Tetragonal GaAl4Sb5 from first principles

GaAl4Sb5 was derived from GaAl4P5 (I-4m2; itself made from AlP by substitution) by replacing P by Sb.

Method
Our DFT code relaxed the cell in r2SCAN, with our DFT code's soft PAW datasets, plane waves to 500 eV, Gaussian smearing of 0.02 eV. That geometry also served for the hybrid HSE06 (VASP).

Computing times, on virtual CPUs of a shared AMD EPYC server
Method | k-points | One run
r2SCAN (our DFT code) | 5×5×5 | 63 s on 1 CPU
TPSS (VASP) | 5×5×5 | not given
HSE06 (VASP) | 3×3×3 | not given
r2SCAN0 (VASP) | 3×3×3 | not given
One run is the wall time to compute the 10-atom cell from scratch, at fixed geometry with those k-points, plus any analysis of its bands, orbitals and charges, which differs between methods.

Spin-orbit coupling is left out of the properties listed below, though the crystal holds Sb. For the thermal conductivity, force constants were fitted to randomly displaced supercells, with k-meshes of their own, for the phonons' Boltzmann equation with three-phonon, four-phonon and isotope scattering. The crystal is perfect, ordered and at its 0 K volume, and conduction and scattering by electrons are left out. With r2SCAN or PBEsol, half of about 90 measured crystals came within a fifth and nine in ten within a factor of 2, not counting the softest and most anharmonic, for which no value is given. A random alloy can conduct several times less than an ordered one, and tens of times less if its masses differ widely. A learned potential lacks long-range dipole forces, and is typically 10 to 25% from DFT.

Structure
The crystal is tetragonal (I-4m2). Its primitive cell in POSCAR format:
GaAl4Sb5
1.0
0 -4.3716 0
-4.3716 0 0
2.1858 -2.1858 -15.3618
Al Sb Ga
4 5 1
Direct
0.4004 0.5996 0.1991
0.8001 0.1999 0.3997
0.1999 0.8001 0.6003
0.5996 0.4004 0.8009
0.4504 0.0496 0.0992
0.8503 0.6497 0.2994
0.25 0.25 0.5
0.6497 0.8503 0.7006
0.0496 0.4504 0.9008
0 0 0

Stability
At 0 K, r2SCAN finds no imaginary vibration at the zone centre.

Properties
Band gap (eV): r2SCAN gives 1.18, HSE06 gives 1.49
Formation energy (eV/atom): r2SCAN gives −0.255
Volume per atom (Å³): r2SCAN gives 29.36
Mean lattice thermal conductivity at 300 K (W/(m K)): r2SCAN gives 38.0

In r2SCAN the gap is direct; the valence edge is mainly Sb p. r2SCAN0 typically makes a semiconductor's gap 0.7 eV too wide. The hybrid r2SCAN0 in the program VASP disagrees on the band gap, giving 2.21 eV. The machine-learned potential PET-OMAD-S+D3(BJ) disagrees on the formation energy, giving −0.036 eV/atom.